Computed properties of Ga2AlAsSb2 (I-4m2)

The starting structure is that of GaSb (I-4m2), with 1/3 of the Sb replaced by As and 1/3 of the Ga replaced by Al in one ordered arrangement.

The geometry is from PBEsol (VASP, 450 eV cutoff) under symmetry constraints. Values from the machine-learned potential SevenNet-0 follow a separate relaxation.

Computing times, on virtual CPUs of a shared server
Method | k-points | One run
PBEsol (VASP) | 10×10×10 | 3.1 min on 1 CPU
SevenNet-0 | n/a | under 1 s on 1 CPU
One run is the wall time to compute the 6-atom cell from scratch, at fixed geometry with those k-points, plus any analysis of its bands, orbitals and charges, which differs between methods.

The density of states is a broadened average over interpolated bands, and can be 20% or more from the value at the Fermi level itself.

The crystal is tetragonal (I-4m2). Its primitive cell in fractional coordinates:
a, b, c = 5.873, 5.873, 5.873 Å; α, β, γ = 125.95°, 125.95°, 79.97°
Al 0.25 0.75 0.5
Ga 0.9329 0.4329 0.5
Ga 0.5671 0.0671 0.5
As 0 0 0
Sb 0.3275 0.3275 0
Sb 0.6725 0.6725 0

Property | Method and value
Formation energy (eV/atom) | PBEsol gives 0.018, SevenNet-0 gives 0.030
Volume per atom (Å³) | PBEsol gives 21.36, SevenNet-0 gives 22.47
Density of states at E_F (states/eV per atom) | PBEsol gives 0.37

It has no band gap in PBEsol.

At 0 K, SevenNet-0 finds almost no stiffness against one strain.